Relaxed structures: HgZnSTe

In HgZnSTe, one Te atom in 8 was replaced by As, Se or I. All runs used one cell of 32 atoms, in which the atoms and the lattice relaxed.

HgZnSTe (P63mc), relaxed in r2SCAN (VASP):
{"group": "P6_3mc", "cell": {"a": 4.268, "c": 13.804}, "sites": [["Hg", "2b", "1/3", "2/3", 0.7585], ["S", "2a", 0, 0, 0.3219], ["Te", "2b", "1/3", "2/3", 0.5554], ["Zn", "2a", 0, 0, 0.4892]]}

HgZnSTe (P63mc), relaxed in PBEsol (GPAW):
{"group": "P6_3mc", "cell": {"a": 4.229, "c": 13.702}, "sites": [["Hg", "2b", "1/3", "2/3", 0.7591], ["S", "2a", 0, 0, 0.3213], ["Te", "2b", "1/3", "2/3", 0.5555], ["Zn", "2a", 0, 0, 0.489]]}

As substituting for Te in HgZnSTe (P63mc), 1 in 8, relaxed in r2SCAN (VASP):
{"group": "P3m1", "cell": {"a": 8.45, "c": 13.845}, "sites": [["As", "1a", 0, 0, 0.952], ["Hg", "1a", 0, 0, 0.7695], ["Hg", "1b", "1/3", "2/3", 0.2406], ["Hg", "3d", 0.005, 0.5025, 0.7394], ["Hg", "3d", 0.3319, 0.166, 0.2402], ["S", "1c", "2/3", "1/3", 0.1758], ["S", "1c", "2/3", "1/3", 0.678], ["S", "3d", 0.1633, 0.3266, 0.6786], ["S", "3d", 0.1669, 0.3337, 0.1751], ["Te", "1b", "1/3", "2/3", 0.4436], ["Te", "3d", 0.0026, 0.5013, 0.9426], ["Te", "3d", 0.3334, 0.1667, 0.4427], ["Zn", "1c", "2/3", "1/3", 0.0089], ["Zn", "1c", "2/3", "1/3", 0.5126], ["Zn", "3d", 0.1571, 0.3143, 0.0076], ["Zn", "3d", 0.1662, 0.3324, 0.5134]]}

As substituting for Te in HgZnSTe (P63mc), 1 in 8, relaxed in PBEsol (GPAW):
{"group": "P3m1", "cell": {"a": 8.377, "c": 13.73}, "sites": [["As", "1a", 0, 0, 0.9504], ["Hg", "1a", 0, 0, 0.766], ["Hg", "1b", "1/3", "2/3", 0.2406], ["Hg", "3d", 0.0044, 0.5022, 0.7399], ["Hg", "3d", 0.3323, 0.1662, 0.2399], ["S", "1c", "2/3", "1/3", 0.1758], ["S", "1c", "2/3", "1/3", 0.6789], ["S", "3d", 0.1635, 0.327, 0.6791], ["S", "3d", 0.1669, 0.3338, 0.1759], ["Te", "1b", "1/3", "2/3", 0.4438], ["Te", "3d", 0.0034, 0.5017, 0.943], ["Te", "3d", 0.3336, 0.1668, 0.4426], ["Zn", "1c", "2/3", "1/3", 0.0081], ["Zn", "1c", "2/3", "1/3", 0.5127], ["Zn", "3d", 0.1571, 0.3142, 0.0077], ["Zn", "3d", 0.1661, 0.3322, 0.5131]]}

Se substituting for Te in HgZnSTe (P63mc), 1 in 8, relaxed in r2SCAN (VASP):
{"group": "P3m1", "cell": {"a": 8.492, "c": 13.755}, "sites": [["Hg", "1a", 0, 0, 0.7464], ["Hg", "1b", "1/3", "2/3", 0.237], ["Hg", "3d", 0.3326, 0.1663, 0.2419], ["Hg", "3d", 0.501, 0.0019, 0.7431], ["S", "1c", "2/3", "1/3", 0.1786], ["S", "1c", "2/3", "1/3", 0.6777], ["S", "3d", 0.1652, 0.3303, 0.1752], ["S", "3d", 0.166, 0.332, 0.6805], ["Se", "1a", 0, 0, 0.9448], ["Te", "1b", "1/3", "2/3", 0.443], ["Te", "3d", 0.0006, 0.5003, 0.9454], ["Te", "3d", 0.3327, 0.1663, 0.445], ["Zn", "1c", "2/3", "1/3", 0.0109], ["Zn", "1c", "2/3", "1/3", 0.5104], ["Zn", "3d", 0.1589, 0.3178, 0.0069], ["Zn", "3d", 0.1669, 0.3337, 0.5125]]}

Se substituting for Te in HgZnSTe (P63mc), 1 in 8, relaxed in PBEsol (GPAW):
{"group": "P3m1", "cell": {"a": 8.42, "c": 13.653}, "sites": [["Hg", "1a", 0, 0, 0.7464], ["Hg", "1b", "1/3", "2/3", 0.2365], ["Hg", "3d", 0.3327, 0.1664, 0.2411], ["Hg", "3d", 0.5009, 0.0017, 0.7424], ["S", "1c", "2/3", "1/3", 0.1791], ["S", "1c", "2/3", "1/3", 0.678], ["S", "3d", 0.1653, 0.3306, 0.1759], ["S", "3d", 0.166, 0.332, 0.6811], ["Se", "1a", 0, 0, 0.9448], ["Te", "1b", "1/3", "2/3", 0.4428], ["Te", "3d", 0.0008, 0.5004, 0.9454], ["Te", "3d", 0.3325, 0.1662, 0.4447], ["Zn", "1c", "2/3", "1/3", 0.0108], ["Zn", "1c", "2/3", "1/3", 0.5101], ["Zn", "3d", 0.1591, 0.3181, 0.0072], ["Zn", "3d", 0.1669, 0.3338, 0.5127]]}

I substituting for Te in HgZnSTe (P63mc), 1 in 8, relaxed in r2SCAN (VASP):
{"group": "P3m1", "cell": {"a": 8.595, "c": 13.88}, "sites": [["Hg", "1a", 0, 0, 0.6997], ["Hg", "1b", "1/3", "2/3", 0.2412], ["Hg", "3d", 0.3351, 0.1675, 0.2428], ["Hg", "3d", 0.5023, 0.0045, 0.7386], ["I", "1a", 0, 0, 0.9452], ["S", "1c", "2/3", "1/3", 0.1817], ["S", "1c", "2/3", "1/3", 0.678], ["S", "3d", 0.166, 0.3321, 0.1811], ["S", "3d", 0.1692, 0.3383, 0.6787], ["Te", "1b", "1/3", "2/3", 0.4444], ["Te", "3d", 0.3329, 0.1664, 0.4466], ["Te", "3d", 0.5016, 0.0033, 0.9448], ["Zn", "1c", "2/3", "1/3", 0.0166], ["Zn", "1c", "2/3", "1/3", 0.5106], ["Zn", "3d", 0.1679, 0.3358, 0.5106], ["Zn", "3d", 0.1771, 0.3542, 0.0176]]}

I substituting for Te in HgZnSTe (P63mc), 1 in 8, relaxed in PBEsol (GPAW):
{"group": "P3m1", "cell": {"a": 8.514, "c": 13.759}, "sites": [["Hg", "1a", 0, 0, 0.703], ["Hg", "1b", "1/3", "2/3", 0.2404], ["Hg", "3d", 0.3345, 0.1672, 0.2425], ["Hg", "3d", 0.5022, 0.0044, 0.7384], ["I", "1a", 0, 0, 0.944], ["S", "1c", "2/3", "1/3", 0.1829], ["S", "1c", "2/3", "1/3", 0.6781], ["S", "3d", 0.1659, 0.3318, 0.1815], ["S", "3d", 0.1694, 0.3389, 0.6793], ["Te", "1b", "1/3", "2/3", 0.444], ["Te", "3d", 0.3327, 0.1663, 0.4465], ["Te", "3d", 0.502, 0.004, 0.9444], ["Zn", "1c", "2/3", "1/3", 0.0171], ["Zn", "1c", "2/3", "1/3", 0.51], ["Zn", "3d", 0.1679, 0.3357, 0.5105], ["Zn", "3d", 0.1767, 0.3534, 0.017]]}
